Relaxed structures: CuO

In CuO, every Cu atom was replaced by Fe or Zn. Each began in the structure of CuO, and the atoms and the lattice relaxed within its symmetry.

ZnO (P42/mmc), unstable to distortion according to a learned potential, relaxed in PBE (VASP):
{"group": "P4_2/mmc", "cell": {"a": 3.035, "c": 5.42}, "sites": [["O", "2f", 0.5, 0.5, 0.25], ["Zn", "2c", 0, 0.5, 0]]}
